Tetragonal SrMn4Cu4As4 from first principles

The starting structure is that of BaCu8P4 (I4/m), with the Cu on one of its sites replaced by Mn, Ba replaced by Sr, and P replaced by As.

Method
VASP relaxed the atoms and the lattice in PBE, with PBE PAW potentials (Mn_pv, Cu, As, Sr_sv), a 520 eV cutoff, Gaussian smearing of 0.1 eV and 7×3×3 k-points along the computed cell's own vectors. The spins are collinear and spin–orbit coupling is left out, so no moment has an orbital part. An atom's moment is the part within a sphere round it, so the atoms' moments needn't add up to the cell's. In a test, such moments on V to Ni lay typically 0.2 to 0.4 μB from measured ordered moments. In a test, a search of spin orders like the one below ended with antiparallel spins for three in four known antiferromagnets, and with parallel ones for seven in eight ferromagnets.

Computing times, on virtual CPUs of a shared Intel Xeon server
Method | k-points | Work | Runs | Total CPU time
PBE (VASP) | 7×3×3 | 1 cell of 26 atoms, relaxed | 10 | 13 h
A total includes any relaxation, mostly from another method's geometry, and further runs for band edges, spin states, other properties or references, whose cells and meshes can differ.

The PBE formation energy is against the pure elements, each relaxed by the same method, and has no fitted corrections. In a test on known compounds, such values lay typically 0.05 eV per atom from measured enthalpies, and over 0.18 in one case of ten. It doesn't show whether the crystal is stable against other compounds.

Results
Net spin moment of the 26-atom cell: PBE gives 0.00 μB
Formation energy: PBE gives −0.206 eV/atom
Volume: PBE gives 16.96 Å³ per atom

In PBE the state given has antiparallel spins that cancel, and no gap or one of under 0.1 eV. Its spins started with sizes of 4 μB on Mn. The cell was doubled to hold this order. The crystal was first relaxed from a start with parallel spins, and two other patterns of signs were then tried at that geometry. The lower lay 75 meV per atom of Mn below the first state, so it was relaxed in its turn and is the one given. The first had parallel spins, with a net moment of 20.87 μB for this cell. An order that wasn't tried may lie lower. The relaxation kept the symmetry of the atoms and their starting spins. Any distortions of under 0.02 Å were then averaged out.

Structure
The crystal is tetragonal (I4/m). Its 26-atom cell in fractional coordinates:
a, b, c = 3.954, 10.559, 10.559 Å; α, β, γ = 90°, 90°, 90°
Mn 0.5 0.1693 0.2864
Mn 0 0.7864 0.3307
Mn 0 0.2136 0.6693
Mn 0.5 0.8307 0.7136
Mn 0 0.6693 0.7864
Mn 0.5 0.2864 0.8307
Mn 0.5 0.7136 0.1693
Mn 0 0.3307 0.2136
Cu 0.5 0.1207 0.5249
Cu 0.5 0.8793 0.4751
Cu 0 0.9751 0.6207
Cu 0 0.0249 0.3793
Cu 0 0.6207 0.0249
Cu 0 0.3793 0.9751
Cu 0.5 0.4751 0.1207
Cu 0.5 0.5249 0.8793
As 0 0.7492 0.5693
As 0 0.2508 0.4307
As 0.5 0.9307 0.2492
As 0.5 0.0693 0.7508
As 0.5 0.2492 0.0693
As 0.5 0.7508 0.9307
As 0 0.4307 0.7492
As 0 0.5693 0.2508
Sr 0 0 0
Sr 0.5 0.5 0.5

Spin moments in μB, in the same order of atoms:
PBE: 3.33 −3.33 −3.33 3.33 −3.33 3.33 3.33 −3.33 0.00 0.00 0.00 0.00 0.00 0.00 0.00 0.00 0.01 0.01 −0.01 −0.01 −0.01 −0.01 0.01 0.01 0.00 0.00